Computed properties of Ba2Nb2O7 (Cmc21)

Ba2Nb2O7 was built from Sr2Nb2O7 (Cmc21) by replacing Sr by Ba.

Structure relaxed by PBEsol in the program VASP. Also run on that structure: the hybrid HSE06@PBE (GPAW). Relaxed separately: the machine-learned potential SevenNet-l3i5.

Computing times, on virtual CPUs of a shared server
Method | k-points | One run
PBEsol (VASP) | 5×4×5 | not given
SCAN (VASP) | 5×4×5 | not given
HSE06@PBE (GPAW) | 3×2×3 | 21 min on 8 CPUs
SevenNet-l3i5 | n/a | 1.5 s on 1 CPU
One run is the wall time to compute the 22-atom cell from scratch, at fixed geometry with those k-points, plus any analysis of its bands, orbitals and charges, which differs between methods.

The HSE06@PBE k-mesh misses a band edge, which was reached by a step of 0.11 eV along the PBEsol bands.

{"space_group": "Cmc21 (No. 36)", "abc_angstrom": [4.025, 27.059, 5.868], "angles": [90, 90, 90], "sites": [["O", "4a", 0, 0.4493, 0.0408], ["O", "4a", 0, 0.0989, 0.7948], ["O", "4a", 0, 0.2059, 0.7669], ["O", "4a", 0, 0.2111, 0.2266], ["O", "4a", 0, 0.0024, 0.2973], ["O", "4a", 0, 0.1055, 0.2961], ["O", "4a", 0, 0.6529, 0.0224], ["Ba", "4a", 0, 0.7026, 0.4907], ["Ba", "4a", 0, 0.5526, 0.0269], ["Nb", "4a", 0, 0.1628, 0.0044], ["Nb", "4a", 0, 0.0577, 0.5229]]}

At 0 K, SevenNet-l3i5 finds no imaginary vibration in a supercell of 44 atoms.

Property | PBEsol | HSE06@PBE | SevenNet-l3i5
Band gap (eV) | 2.64 | 4.52 | n/a
Formation energy (eV/atom) | −3.042 | n/a | −2.823
Volume per atom (Å³) | 14.53 | n/a | 15.95
Bulk modulus (GPa) | n/a | n/a | 46

In PBEsol the valence edge is mainly O p; the conduction edge is mainly Nb d.